Relaxed structures: Pd2GaS3

In Pd2GaS3, a fraction x of the Ga atoms was replaced by Al. Every composition used one cell of 12 atoms with 2 of these sites, and the atoms and the lattice relaxed.

Pd2GaS3 (Cm), relaxed in PBEsol (VASP):
{"group": "Cm", "cell": {"a": 6.426, "b": 11.204, "c": 6.491, "beta": 107.56}, "sites": [["Ga", "4b", 0.0662, 0.3305, 0.0061], ["Pd", "2a", 0.0708, 0, 0.1014], ["Pd", "2a", 0.1807, 0.5, 0.4736], ["Pd", "4b", 0.0741, 0.1309, 0.4674], ["S", "2a", 0.2013, 0.5, 0.8886], ["S", "2a", 0.3229, 0, 0.4218], ["S", "4b", 0.1866, 0.1588, 0.8781], ["S", "4b", 0.2158, 0.3075, 0.375]]}

Pd4AlGaS6 (P1), relaxed in PBEsol (VASP):
12
Lattice="3.214 -5.6035 0.0187 3.2037 5.605 0.0801 -2.0863 0.0427 6.1493" pbc="T T T"
Ga 3.048 -0.912 0.072
Al 3.059 2.88 0.132
Pd 2.863 -4.592 0.639
S 3.239 -1.132 2.364
S 3.244 3.202 2.388
S 0.616 1.029 2.61
Pd 2.148 -3.11 2.91
Pd 2.811 1.03 2.932
Pd 2.131 5.168 2.957
S -1.215 -0.779 5.411
S 2.028 -2.785 5.475
S 2.039 1.048 5.517

Pd2AlS3 (Cm), relaxed in PBEsol (VASP):
{"group": "Cm", "cell": {"a": 6.414, "b": 11.208, "c": 6.495, "beta": 108.16}, "sites": [["Al", "4b", 0.0689, 0.331, 0.0093], ["Pd", "2a", 0.0647, 0, 0.0994], ["Pd", "2a", 0.1781, 0.5, 0.4608], ["Pd", "4b", 0.0762, 0.1306, 0.4691], ["S", "2a", 0.19, 0.5, 0.8854], ["S", "2a", 0.3216, 0, 0.4183], ["S", "4b", 0.1907, 0.1619, 0.8837], ["S", "4b", 0.2174, 0.3061, 0.3754]]}
